Trigonal Zn2SbI from first principles

This crystal was built from Zn2AsI (P3m1; itself made from ZnTe by substitution) by replacing As by Sb.

We optimised the atoms and lattice with plane-wave PBE+D3(BJ) in VASP, keeping the symmetry. We then ran the hybrid r2SCANh (VASP) on the result. For comparison we relaxed it with the machine-learned potential MACE-MPA-0+D3(BJ) and PBE+D3 (Quantum ESPRESSO).

Computing times, on virtual CPUs of a shared server
Method | k-points | One run
PBE+D3(BJ) (VASP) | 9×9×4 | not given
PBE+D3 (Quantum ESPRESSO) | 9×9×4 | 7.6 min on 1 CPU
r2SCAN+D3(BJ) (VASP) | 9×9×4 | not given
r2SCANh (VASP) | 5×5×3 | not given
MACE-MPA-0+D3(BJ) | n/a | under 1 s on 1 CPU
One run is the wall time to compute the 4-atom cell from scratch, at fixed geometry with those k-points, plus any analysis of its bands, orbitals and charges, which differs between methods.

Spin-orbit coupling is left out of the properties listed below, though the crystal holds I. The formation energy's elemental references include the I2 molecule.

The crystal is trigonal (P3m1). Its primitive cell in JSON:
{"lattice_angstrom": [[4.433, 0.0, 0.0], [-2.2165, 3.8391, 0.0], [0.0, 0.0, 7.2579]], "species": ["Zn", "Zn", "Sb", "I"], "fractional": [[0.3333, 0.6667, 0.0508], [0.6667, 0.3333, 0.4305], [0.3333, 0.6667, 0.4012], [0.6667, 0.3333, 0.8675]]}

At 0 K, PBE+D3(BJ) finds no imaginary vibration at the zone centre, though MACE-MPA-0+D3(BJ) finds almost no stiffness against one strain.

Property | PBE+D3(BJ) | r2SCANh | MACE-MPA-0+D3(BJ) | PBE+D3
Band gap (eV) | 0.00 | 0.29 | n/a | 0.00
Formation energy (eV/atom) | −0.177 | n/a | −0.174 | −0.220
Volume per atom (Å³) | 30.88 | n/a | 31.79 | 31.36
Bulk modulus (GPa) | 29 | n/a | n/a | n/a
Highest TO phonon at Γ (cm⁻¹) | 208 | n/a | 212 | n/a

It has no band gap in PBE+D3(BJ).